P2Te5 (C2/m)

P2Te5 was derived from As2Te5 (C2/m) by replacing As by P.

How was it computed?
Our DFT code relaxed the cell in r2SCAN+D3(BJ), with our DFT code's soft PAW datasets, plane waves to 500 eV, Gaussian smearing of 0.1 eV. A copy was also relaxed with the hybrid HSE06+D3(BJ) (our DFT code) and rVV10 (our DFT code).

Computing times, on virtual CPUs of a shared AMD EPYC server
Method | k-points | One run
r2SCAN+D3(BJ) (our DFT code) | 9×9×9 | 2 min on 2 CPUs
rVV10 (our DFT code) | 9×9×9 | 87 s on 2 CPUs
r2SCAN+SOC (our DFT code) | 9×9×9 | 1.7 min on 6 CPUs
mBEEF (VASP) | 9×9×9 | not given
HSE06+D3(BJ) (our DFT code) | 9×9×9 | 64 s on 16 CPUs
One run is the wall time to compute the 7-atom cell from scratch, at fixed geometry with those k-points, plus any analysis of its bands, orbitals and charges, which differs between methods.

The cell's proportions changed by 27% as it relaxed. The formation energy's elemental references include orthorhombic P. HSE06+D3(BJ) (our DFT code): In tests on layered crystals, this functional made a layer's own lattice about 1% too small, and put the layers about 3% too close. HSE06+D3(BJ) tends to make a metal's bands too wide and its moments too large, so a GGA is often nearer to measurement. The density of states is a broadened average over interpolated bands, and can be 20% or more from the value at the Fermi level itself.

Where are the atoms?
data_P2Te5
_symmetry_space_group_name_H-M 'C2/m'
_symmetry_Int_Tables_number 12
_cell_length_a 14.092
_cell_length_b 3.919
_cell_length_c 8.388
_cell_angle_alpha 90
_cell_angle_beta 117.17
_cell_angle_gamma 90
loop_
_atom_site_label
_atom_site_fract_x
_atom_site_fract_y
_atom_site_fract_z
P1 0.2814 0 0.1454
Te1 0 0 0
Te2 0.2207 0 0.6542
Te3 0.4806 0 0.2501

What is known of its stability?
At 0 K, r2SCAN+D3(BJ) finds no imaginary vibration at the zone centre. In r2SCAN+D3(BJ) it is unstable against its elements.

What does the calculation predict?
Property | r2SCAN+D3(BJ) | HSE06+D3(BJ) | rVV10
Formation energy (eV/atom) | 0.136 | 0.130 | 0.142
Volume per atom (Å³) | 29.44 | 26.51 | 30.87
Bulk modulus (GPa) | n/a | n/a | 27
Density of states at E_F (states/eV per atom) | 0.08 | 0.06 | 0.12
Shear modulus (GPa) | n/a | n/a | 15
Highest phonon at Γ (cm⁻¹) | 293 | n/a | 267

It has no band gap in r2SCAN+D3(BJ), and the states at the Fermi level are mainly Te p. It has none in HSE06+D3(BJ) either.